Relaxed structures: Mo4S3Se4Te

A uniaxial stress strained Mo4S3Se4Te along [010]. Positive strain is tensile. Indices refer to the conventional cell of the ordered crystal (Pm). The atoms and the rest of the lattice relaxed, so that the only stress is the imposed one.

Mo4S3Se4Te (Pm), -1% uniaxial strain along [010], relaxed in PBE+D3(BJ) (VASP):
{"group": "Pm", "cell": {"a": 5.639, "b": 3.222, "c": 12.645, "beta": 90.64}, "sites": [["Mo", "1a", 0.3365, 0, 0.7486], ["Mo", "1a", 0.6639, 0, 0.262], ["Mo", "1b", 0.1579, 0.5, 0.2631], ["Mo", "1b", 0.8422, 0.5, 0.7481], ["S", "1a", 0.3326, 0, 0.3809], ["S", "1b", 0.174, 0.5, 0.8683], ["S", "1b", 0.83, 0.5, 0.3832], ["Se", "1a", 0.6679, 0, 0.6151], ["Se", "1a", 0.6764, 0, 0.8819], ["Se", "1b", 0.1694, 0.5, 0.6128], ["Se", "1b", 0.8257, 0.5, 0.1271], ["Te", "1a", 0.3236, 0, 0.1089]]}

Mo4S3Se4Te (Pm), -0.5% uniaxial strain along [010], relaxed in PBE+D3(BJ) (VASP):
{"group": "Pm", "cell": {"a": 5.633, "b": 3.239, "c": 12.635, "beta": 90.64}, "sites": [["Mo", "1a", 0.3366, 0, 0.7486], ["Mo", "1a", 0.6638, 0, 0.262], ["Mo", "1b", 0.1578, 0.5, 0.2631], ["Mo", "1b", 0.8423, 0.5, 0.7481], ["S", "1a", 0.332, 0, 0.3808], ["S", "1b", 0.1746, 0.5, 0.8682], ["S", "1b", 0.8294, 0.5, 0.3831], ["Se", "1a", 0.6684, 0, 0.6152], ["Se", "1a", 0.677, 0, 0.8818], ["Se", "1b", 0.1699, 0.5, 0.6129], ["Se", "1b", 0.8252, 0.5, 0.1272], ["Te", "1a", 0.3231, 0, 0.109]]}

Mo4S3Se4Te (Pm), +0.5% uniaxial strain along [010], relaxed in PBE+D3(BJ) (VASP):
{"group": "Pm", "cell": {"a": 5.621, "b": 3.271, "c": 12.614, "beta": 90.65}, "sites": [["Mo", "1a", 0.3369, 0, 0.7486], ["Mo", "1a", 0.6635, 0, 0.262], ["Mo", "1b", 0.1575, 0.5, 0.263], ["Mo", "1b", 0.8426, 0.5, 0.7481], ["S", "1a", 0.3309, 0, 0.3806], ["S", "1b", 0.1758, 0.5, 0.8681], ["S", "1b", 0.8283, 0.5, 0.3829], ["Se", "1a", 0.6694, 0, 0.6154], ["Se", "1a", 0.6781, 0, 0.8817], ["Se", "1b", 0.1709, 0.5, 0.613], ["Se", "1b", 0.8241, 0.5, 0.1274], ["Te", "1a", 0.322, 0, 0.1091]]}

Mo4S3Se4Te (Pm), +1% uniaxial strain along [010], relaxed in PBE+D3(BJ) (VASP):
{"group": "Pm", "cell": {"a": 5.615, "b": 3.287, "c": 12.604, "beta": 90.66}, "sites": [["Mo", "1a", 0.337, 0, 0.7486], ["Mo", "1a", 0.6634, 0, 0.262], ["Mo", "1b", 0.1574, 0.5, 0.263], ["Mo", "1b", 0.8428, 0.5, 0.7482], ["S", "1a", 0.3304, 0, 0.3805], ["S", "1b", 0.1764, 0.5, 0.868], ["S", "1b", 0.8278, 0.5, 0.3829], ["Se", "1a", 0.6699, 0, 0.6155], ["Se", "1a", 0.6787, 0, 0.8817], ["Se", "1b", 0.1714, 0.5, 0.6131], ["Se", "1b", 0.8235, 0.5, 0.1275], ["Te", "1a", 0.3214, 0, 0.1091]]}

Mo4S3Se4Te (Pm), +1% uniaxial strain along [010], other dimensions held, relaxed in PBE+D3(BJ) (VASP):
{"group": "Pm", "cell": {"a": 5.627, "b": 3.287, "c": 12.625, "beta": 90.64}, "sites": [["Mo", "1a", 0.3369, 0, 0.7486], ["Mo", "1a", 0.6635, 0, 0.262], ["Mo", "1b", 0.1574, 0.5, 0.2629], ["Mo", "1b", 0.8428, 0.5, 0.7482], ["S", "1a", 0.3305, 0, 0.3802], ["S", "1b", 0.1761, 0.5, 0.8678], ["S", "1b", 0.8279, 0.5, 0.3826], ["Se", "1a", 0.6698, 0, 0.6158], ["Se", "1a", 0.6784, 0, 0.8814], ["Se", "1b", 0.1713, 0.5, 0.6134], ["Se", "1b", 0.8237, 0.5, 0.1277], ["Te", "1a", 0.3217, 0, 0.1095]]}
